Relaxed structures: Ti3Pd3Ge2Si

In Ti3Pd3Ge2Si, a fraction x of the Pd atoms was replaced by Pt. Every composition used one cell of 9 atoms with 3 of these sites, and the atoms and the lattice relaxed.

Ti3Pd3Ge2Si (P-62m), relaxed in r2SCAN-L (VASP):
{"group": "P-62m", "cell": {"a": 6.608, "c": 3.668}, "sites": [["Ge", "2d", "1/3", "2/3", 0.5], ["Pd", "3g", 0, 0.7474, 0.5], ["Si", "1a", 0, 0, 0], ["Ti", "3f", 0, 0.4083, 0]]}

Ti3Pd2PtGe2Si (Amm2), relaxed in PBEsol (VASP):
{"group": "Amm2", "cell": {"a": 3.673, "b": 11.302, "c": 6.497}, "sites": [["Ge", "4e", 0.5, 0.1666, 0.4987], ["Pd", "4e", 0.5, 0.1268, 0.1251], ["Pt", "2b", 0.5, 0, 0.7492], ["Si", "2a", 0, 0, 0.0012], ["Ti", "2a", 0, 0, 0.4131], ["Ti", "4d", 0, 0.2048, 0.7945]]}

Ti3Pd2PtGe2Si (Amm2), relaxed in r2SCAN-L (VASP):
{"group": "Amm2", "cell": {"a": 3.696, "b": 11.439, "c": 6.575}, "sites": [["Ge", "4e", 0.5, 0.1667, 0.4989], ["Pd", "4e", 0.5, 0.1271, 0.126], ["Pt", "2b", 0.5, 0, 0.7475], ["Si", "2a", 0, 0, 0.0004], ["Ti", "2a", 0, 0, 0.4108], ["Ti", "4d", 0, 0.2037, 0.7958]]}

Ti3PdPt2Ge2Si (Amm2), relaxed in PBEsol (VASP):
{"group": "Amm2", "cell": {"a": 3.691, "b": 11.237, "c": 6.524}, "sites": [["Ge", "4e", 0.5, 0.1667, 0.5014], ["Pd", "2b", 0.5, 0, 0.746], ["Pt", "4e", 0.5, 0.1257, 0.1276], ["Si", "2a", 0, 0, 0.9987], ["Ti", "2a", 0, 0, 0.4089], ["Ti", "4d", 0, 0.2061, 0.7942]]}

Ti3PdPt2Ge2Si (Amm2), relaxed in r2SCAN-L (VASP):
{"group": "Amm2", "cell": {"a": 3.72, "b": 11.357, "c": 6.596}, "sites": [["Ge", "4e", 0.5, 0.1665, 0.4989], ["Pd", "2b", 0.5, 0, 0.2544], ["Pt", "4e", 0.5, 0.1267, 0.8723], ["Si", "2a", 0, 0, 0.0001], ["Ti", "2a", 0, 0, 0.593], ["Ti", "4d", 0, 0.205, 0.2051]]}

Ti3Pt3Ge2Si (P-62m), relaxed in PBEsol (VASP):
{"group": "P-62m", "cell": {"a": 6.497, "c": 3.71}, "sites": [["Ge", "2d", "1/3", "2/3", 0.5], ["Pt", "3g", 0, 0.7465, 0.5], ["Si", "1a", 0, 0, 0], ["Ti", "3f", 0, 0.4112, 0]]}

Ti3Pt3Ge2Si (P-62m), relaxed in r2SCAN-L (VASP):
{"group": "P-62m", "cell": {"a": 6.568, "c": 3.737}, "sites": [["Ge", "2d", "1/3", "2/3", 0.5], ["Pt", "3g", 0, 0.7449, 0.5], ["Si", "1a", 0, 0, 0], ["Ti", "3f", 0, 0.4094, 0]]}
